Relaxed structures: MgY8S4

Films of MgY8S4 with (101) faces were cut to different thicknesses. Each has the bulk's composition, and bare surfaces. Indices refer to the conventional cell of the ordered crystal (I4/m). The in-plane lattice was held at the bulk's, and all atoms relaxed.

The (101) surface of MgY8S4 (I4/m), 3.7 Å film, relaxed in PBEsol:
13
Lattice="9.4027 0 0 -0.3881 9.3946 0 0 0 15.6954" pbc="T T F"
S 1.837 4.29 6.437
S 5.102 0.836 6.898
Y 6.653 8.425 6.891
Y 3.804 6.11 6.962
Y 0.168 2.368 7.091
Y 6.904 5.045 7.818
Mg 0.388 8.65 7.848
Y 3.663 2.86 7.877
Y 0.996 5.537 8.605
Y 6.763 1.796 8.734
S 5.465 7.069 8.798
Y 3.526 8.875 8.804
S 8.73 3.615 9.259

The (101) surface of MgY8S4 (I4/m), 7.3 Å film, relaxed in PBEsol:
26
Lattice="9.4027 0 0 -0.3881 9.3946 0 0 0 19.3613" pbc="T T F"
S 1.866 4.317 6.518
Y 6.68 8.638 6.742
Y 3.702 6.178 6.776
Y 0.309 2.228 6.938
S 5.04 0.827 7.104
Y 7.012 5.092 7.751
Y 3.581 2.82 8.047
Mg 0.37 8.536 8.05
S 5.493 7.073 8.454
S 8.73 3.487 8.989
Y 1.125 5.431 8.988
Y 6.768 1.753 9.086
Y 3.581 8.821 9.165
Y 7.374 7.734 10.196
Y 4.575 5.407 10.276
Y 0.816 1.729 10.373
S 2.613 3.673 10.372
S 5.85 0.087 10.908
Y 7.762 4.34 11.314
Mg 1.182 8.02 11.311
Y 4.331 2.069 11.61
S 6.303 6.333 12.257
Y 1.631 4.932 12.423
Y 7.641 0.982 12.585
Y 4.275 7.917 12.619
S 0.074 2.844 12.844

The (101) surface of MgY8S4 (I4/m), 11.0 Å film, relaxed in PBEsol:
39
Lattice="9.4027 0 0 -0.3881 9.3946 0 0 0 23.0272" pbc="T T F"
S 1.824 4.36 6.549
Y 6.658 8.661 6.722
Y 3.716 6.182 6.788
Y 0.248 2.241 6.913
S 4.976 0.78 7.139
Y 7.078 5.089 7.705
Y 3.524 2.798 7.995
Mg 0.393 8.538 8.009
S 5.525 7.067 8.464
Y 6.726 1.781 9.032
S 8.764 3.475 9.016
Y 1.15 5.486 9.021
Y 3.534 8.75 9.183
Y 4.639 5.339 10.241
Y 7.417 7.804 10.186
Y 0.858 1.642 10.331
S 2.614 3.68 10.346
S 5.833 0.121 10.919
Y 7.859 4.33 11.346
Mg 1.164 7.905 11.514
Y 4.26 2.086 11.681
S 6.286 6.295 12.108
S 0.102 2.736 12.681
Y 1.858 4.774 12.696
Y 7.48 1.077 12.787
Y 4.314 8.007 12.841
Y 8.197 7.06 13.845
Y 1.566 0.93 14.007
S 3.355 2.94 14.011
Y 5.393 4.635 13.995
S 6.206 8.744 14.564
Y 8.595 3.618 15.032
Mg 1.935 7.273 15.018
Y 5.041 1.327 15.322
S 7.143 5.635 15.889
Y 2.468 4.175 16.115
Y 8.403 0.234 16.24
Y 5.073 7.15 16.305
S 0.892 2.056 16.478
